CdPb2Te3 (C2)

CdPb2Te3 was built from CdHg2Te3 (C2; itself made from HgTe by substitution) by replacing Hg by Pb.

We optimised the atoms and lattice with plane-wave PBEsol in GPAW, keeping the symmetry. We then ran the hybrid HSE06@PBE (GPAW) and SCAN (GPAW) on the result. For comparison we relaxed it with the machine-learned potential PET-OMat-S.

Computing times, on virtual CPUs of a shared server
Method | k-points | One run
PBEsol (GPAW) | 10×10×4 | 3.1 min on 4 CPUs
SCAN (GPAW) | 10×10×4 | 5.1 min on 8 CPUs
HSE06@PBE (GPAW) | 6×6×2 | 6 min on 4 CPUs
PET-OMat-S | n/a | under 1 s on 1 CPU
One run is the wall time to compute the 6-atom cell from scratch, at fixed geometry with those k-points, plus any analysis of its bands, orbitals and charges, which differs between methods.

The HSE06@PBE k-mesh misses a band edge, which was reached by a step of 0.17 eV along the PBEsol bands. Spin-orbit coupling is left out of the properties listed below, though the crystal holds Pb and Te. In PBEsol, the conduction edge lies off the points of symmetry and was only roughly located, which at times puts the electron mass 10% or more off. In PBEsol, the valence edge lies off the points of symmetry and was only roughly located, which at times puts the hole mass 10% or more off.

data_CdPb2Te3
_symmetry_space_group_name_H-M 'C2'
_symmetry_Int_Tables_number 5
_cell_length_a 7.627
_cell_length_b 4.697
_cell_length_c 10.977
_cell_angle_alpha 90
_cell_angle_beta 94.65
_cell_angle_gamma 90
loop_
_atom_site_label
_atom_site_fract_x
_atom_site_fract_y
_atom_site_fract_z
Cd1 0 0.4989 0.5
Te1 0.2186 0.2151 0.3398
Te2 0 0.715 0
Pb1 0.1469 0.178 0.8301

Cd has 4 Te at 2.85 Å.

Property | Method and value
Band gap (eV) | PBEsol gives 0.60, HSE06@PBE gives 1.05, SCAN gives 0.78
Formation energy (eV/atom) | PBEsol gives −0.314, PET-OMat-S gives −0.380
Volume per atom (Å³) | PBEsol gives 32.66, PET-OMat-S gives 35.46
Bulk modulus (GPa) | PET-OMat-S gives 27
Harmonic-mean electron mass (m_e) | PBEsol gives 0.208
Harmonic-mean hole mass (m_e) | PBEsol gives 0.26
Shear modulus (GPa) | PET-OMat-S gives 12
Debye temperature from elasticity (K) | PET-OMat-S gives 134

In PBEsol the gap is indirect; the valence edge is mainly Te p and Pb s; the conduction edge is mainly Pb p and Cd s.

At 0 K, local-orbital rev-vdW-DF2 in the program CP2K finds no imaginary vibration at the zone centre.